Relaxed structures: SiO2

In SiO2, a fraction x of the Si atoms was replaced by Ge. Every composition used one cell of 9 atoms with 3 of these sites, and the atoms and the lattice relaxed.

Si2GeO6 (C222), unstable to distortion according to a learned potential, relaxed in r2SCAN+D3(BJ) (VASP):
{"group": "C222", "cell": {"a": 5.11, "b": 8.989, "c": 5.65}, "sites": [["Ge", "2b", 0, 0.5, 0], ["O", "4h", 0, 0.2177, 0.5], ["O", "8l", 0.2072, 0.3951, 0.1738], ["Si", "4k", 0.25, 0.25, 0.3362]]}
